Relaxed structures: Rh

In pure Rh, every Rh atom was replaced by Fe or Pd. Each began in the structure of Rh, and the atoms and the lattice relaxed within its symmetry.

Fe (Fm-3m), spin-polarized, not the ground state, relaxed in PBE (GPAW):
{"group": "Fm-3m", "cell": {"a": 3.496}, "sites": [["Fe", "4a", 0, 0, 0]]}
